Tetragonal CaMg4Pd2 from first principles

The starting structure is a calculated one from the Alexandria database (agm006029589).

Our DFT code relaxed the cell in r2SCAN, with our DFT code's soft PAW datasets, plane waves to 500 eV, Gaussian smearing of 0.1 eV. A copy was also relaxed with PBEsol (our DFT code) and the machine-learned potential MACE-MPA-0.

Computing times, on virtual CPUs of a shared AMD EPYC server
Method | k-points | One run
r2SCAN (our DFT code) | 4×4×7 | 97 s on 1 CPU
r2SCAN (VASP) | 4×4×7 | not given
PBEsol (our DFT code) | 4×4×7 | 47 s on 1 CPU
SCAN+rVV10 (VASP) | 4×4×7 | not given
r2SCAN+rVV10 (our DFT code) | 4×4×7 | 73 s on 1 CPU
HSE06 (our DFT code) | 4×4×7 | 58 s on 8 CPUs
MACE-MPA-0 | n/a | under 1 s on 1 CPU
One run is the wall time to compute the 14-atom cell from scratch, at fixed geometry with those k-points, plus any analysis of its bands, orbitals and charges, which differs between methods.

The density of states is a broadened average over interpolated bands, and can be 20% or more from the value at the Fermi level itself.

The crystal is tetragonal (P42/mnm). Its primitive cell in POSCAR format:
CaMg4Pd2
1.0
8.1327 0 0
0 8.1327 0
0 0 4.4483
Mg Ca Pd
8 2 4
Direct
0.1653 0.5861 0
0.8347 0.4139 0
0.9139 0.6653 0.5
0.0861 0.3347 0.5
0.6653 0.9139 0.5
0.3347 0.0861 0.5
0.4139 0.8347 0
0.5861 0.1653 0
0 0 0
0.5 0.5 0.5
0.2668 0.2668 0
0.7332 0.7332 0
0.2332 0.7668 0.5
0.7668 0.2332 0.5

At 0 K, PBEsol finds no imaginary vibration at the zone centre.

Formation energy (eV/atom): r2SCAN gives −0.468, PBEsol gives −0.443, MACE-MPA-0 gives −0.484
Volume per atom (Å³): r2SCAN gives 21.02, PBEsol gives 20.72, MACE-MPA-0 gives 21.54
Bulk modulus (GPa): PBEsol gives 56, MACE-MPA-0 gives 52
Density of states within 0.4 eV of E_F (states/eV per atom): r2SCAN gives 0.41, PBEsol gives 0.43
Shear modulus (GPa): PBEsol gives 18, MACE-MPA-0 gives 20
Debye temperature from elasticity (K): PBEsol gives 260, MACE-MPA-0 gives 275

It has no band gap in r2SCAN. It has none in HSE06 either.